Crystal record: TaNbS5 (Immm)

This crystal was derived from TaNbO5 (C2/m; itself made from Ta2O5 by substitution) by replacing O by S.

Method
We optimised the atoms and lattice with plane-wave r2SCAN in VASP, keeping the symmetry. For comparison we relaxed it with PBEsol (VASP) and the machine-learned potential MACE-MPA-0.

Computing times, on virtual CPUs of a shared Intel Xeon server
Method | k-points | One run
r2SCAN (VASP) | 7×4×4 | not given
r2SCAN (GPAW) | 7×4×4 | 24 min on 8 CPUs
PBEsol (VASP) | 7×4×4 | not given
MACE-MPA-0 | n/a | under 1 s on 1 CPU
One run is the wall time to compute the 14-atom cell from scratch, at fixed geometry with those k-points, plus any analysis of its bands, orbitals and charges, which differs between methods.

A machine-learned potential finds that this structure, once disturbed, distorts and gains at least 80 meV per atom. The formation energy's elemental references include the S8 molecule. The density of states is a broadened average over interpolated bands, and can be 20% or more from the value at the Fermi level itself.

Structure
The crystal is orthorhombic (Immm). Its primitive cell in extended XYZ format, in Å:
14
Lattice="-1.3508 0 4.7047 0 -9.4959 0 6.4545 -4.748 4.3994" pbc="T T T"
S 3.484 -11.874 6.093
S 1.62 -7.126 3.011
S 4.005 -9.496 3.696
S 1.099 -4.748 5.408
S -0.675 -4.748 2.352
S 3.484 -7.118 6.093
S 1.62 -2.37 3.011
S 4.033 -4.748 3.704
S 1.071 -9.496 5.4
S -0.675 0 2.352
Nb 3.53 -9.496 6.106
Nb 1.574 -4.748 2.998
Ta 3.52 -4.748 6.103
Ta 1.583 -9.496 3.001

Properties
Property | Method and value
Formation energy (eV/atom) | r2SCAN gives −0.747, PBEsol gives −0.639, MACE-MPA-0 gives −0.602
Volume per atom (Å³) | r2SCAN gives 24.63, PBEsol gives 23.86, MACE-MPA-0 gives 25.22
Density of states within 0.4 eV of E_F (states/eV per atom) | r2SCAN gives 0.47, PBEsol gives 0.52

It has no band gap in r2SCAN, and the states at the Fermi level are mainly S p and Nb d.

Stability
At 0 K, MACE-MPA-0 finds it unstable, with imaginary vibration at the zone centre (down to 139i cm⁻¹).